Relaxed structures: CaLa2Zn3

One point defect at a time was put into CaLa2Zn3: Ca vacancy; Zn vacancy (next to 8 La); Zn-on-La antisite. The perfect cell has 24 atoms. Its lattice was held, and the atoms relaxed.

A neutral Ca vacancy in CaLa2Zn3 (P4/mmm), 24-atom cell, relaxed in r2SCAN:
{"group": "I4/mmm", "cell": {"a": 7.469, "c": 22.293}, "sites": [["Ca", "2b", 0, 0, 0.5], ["Ca", "4c", 0, 0.5, 0], ["La", "4e", 0, 0, 0.1609], ["La", "4e", 0, 0, 0.3326], ["La", "8g", 0, 0.5, 0.1672], ["Zn", "8f", 0.25, 0.25, 0.25], ["Zn", "16m", 0.244, 0.244, 0.4174]]}

A neutral Ca vacancy in CaLa2Zn3 (P4/mmm), 24-atom cell, relaxed in PBEsol:
{"group": "I4/mmm", "cell": {"a": 7.357, "c": 21.93}, "sites": [["Ca", "2b", 0, 0, 0.5], ["Ca", "4c", 0, 0.5, 0], ["La", "4e", 0, 0, 0.1635], ["La", "4e", 0, 0, 0.3351], ["La", "8g", 0, 0.5, 0.167], ["Zn", "8f", 0.25, 0.25, 0.25], ["Zn", "16m", 0.248, 0.248, 0.0811]]}

A neutral Zn vacancy (next to 8 La) in CaLa2Zn3 (P4/mmm), 24-atom cell, relaxed in r2SCAN:
{"group": "I4/mmm", "cell": {"a": 7.469, "c": 22.293}, "sites": [["Ca", "8f", 0.25, 0.25, 0.25], ["La", "16m", 0.2465, 0.2465, 0.4168], ["Zn", "2a", 0, 0, 0], ["Zn", "4c", 0, 0.5, 0], ["Zn", "4e", 0, 0, 0.1663], ["Zn", "4e", 0, 0, 0.3316], ["Zn", "8g", 0, 0.5, 0.1652]]}

A neutral Zn vacancy (next to 8 La) in CaLa2Zn3 (P4/mmm), 24-atom cell, relaxed in PBEsol:
{"group": "I4/mmm", "cell": {"a": 7.357, "c": 21.93}, "sites": [["Ca", "8f", 0.25, 0.25, 0.25], ["La", "16m", 0.2452, 0.2452, 0.4171], ["Zn", "2a", 0, 0, 0], ["Zn", "4c", 0, 0.5, 0], ["Zn", "4e", 0, 0, 0.1648], ["Zn", "4e", 0, 0, 0.3312], ["Zn", "8g", 0, 0.5, 0.1649]]}

A neutral Zn-on-La antisite in CaLa2Zn3 (P4/mmm), 24-atom cell, relaxed in r2SCAN:
{"group": "I4mm", "cell": {"a": 7.469, "c": 22.293}, "sites": [["Ca", "2a", 0, 0, 0.5029], ["Ca", "2a", 0, 0, 0.9921], ["Ca", "4b", 0, 0.5, 0.0046], ["La", "2a", 0, 0, 0.3329], ["La", "2a", 0, 0, 0.6671], ["La", "2a", 0, 0, 0.8175], ["La", "4b", 0, 0.5, 0.1671], ["La", "4b", 0, 0.5, 0.3342], ["Zn", "2a", 0, 0, 0.1775], ["Zn", "8c", 0.1947, 0.1947, 0.095], ["Zn", "8c", 0.223, 0.223, 0.2399], ["Zn", "8c", 0.2492, 0.2492, 0.9146]]}

A neutral Zn-on-La antisite in CaLa2Zn3 (P4/mmm), 24-atom cell, relaxed in PBEsol:
{"group": "I4mm", "cell": {"a": 7.357, "c": 21.93}, "sites": [["Ca", "2a", 0, 0, 0.5084], ["Ca", "2a", 0, 0, 0.999], ["Ca", "4b", 0, 0.5, 0.0024], ["La", "2a", 0, 0, 0.3374], ["La", "2a", 0, 0, 0.6721], ["La", "2a", 0, 0, 0.8205], ["La", "4b", 0, 0.5, 0.1668], ["La", "4b", 0, 0.5, 0.3318], ["Zn", "2a", 0, 0, 0.1671], ["Zn", "8c", 0.2142, 0.2142, 0.0935], ["Zn", "8c", 0.2145, 0.2145, 0.2398], ["Zn", "8c", 0.2404, 0.2404, 0.915]]}
